Relaxed structures: Ge

Films of Ge with (110) faces were cut to different thicknesses. Hydrogen caps every broken bond. The in-plane lattice was held at the bulk's, and all atoms relaxed.

The (110) surface of Ge (Fd-3m), 14.3 Å film, hydrogen-capped, relaxed in PBE (GPAW):
18
Lattice="4.0769 0 0 0 5.7656 0 0 0 27.7668" pbc="T T F"
H 0 2.314 6.535
H 2.038 4.893 6.535
Ge 2.038 0.024 7.825
Ge 0 1.418 7.825
Ge 0 2.886 9.82
Ge 2.038 4.321 9.82
Ge 2.038 0 11.849
Ge 0 1.441 11.849
Ge 0 2.883 13.883
Ge 2.038 4.324 13.883
Ge 2.038 0 15.918
Ge 0 1.441 15.918
Ge 0 2.886 17.947
Ge 2.038 4.321 17.947
Ge 2.038 0.024 19.942
Ge 0 1.418 19.942
H 0 2.314 21.232
H 2.038 4.893 21.232

The (110) surface of Ge (Fd-3m), 18.3 Å film, hydrogen-capped, relaxed in PBE (GPAW):
22
Lattice="4.0769 0 0 0 5.7656 0 0 0 31.84" pbc="T T F"
H 0 2.314 6.533
H 2.038 4.893 6.533
Ge 2.038 0.024 7.823
Ge 0 1.418 7.823
Ge 0 2.886 9.818
Ge 2.038 4.321 9.818
Ge 2.038 0 11.847
Ge 0 1.441 11.847
Ge 0 2.883 13.883
Ge 2.038 4.324 13.883
Ge 2.038 0 15.92
Ge 0 1.441 15.92
Ge 0 2.883 17.957
Ge 2.038 4.324 17.957
Ge 2.038 0 19.993
Ge 0 1.441 19.993
Ge 0 2.886 22.022
Ge 2.038 4.321 22.022
Ge 2.038 0.024 24.017
Ge 0 1.418 24.017
H 0 2.314 25.307
H 2.038 4.893 25.307
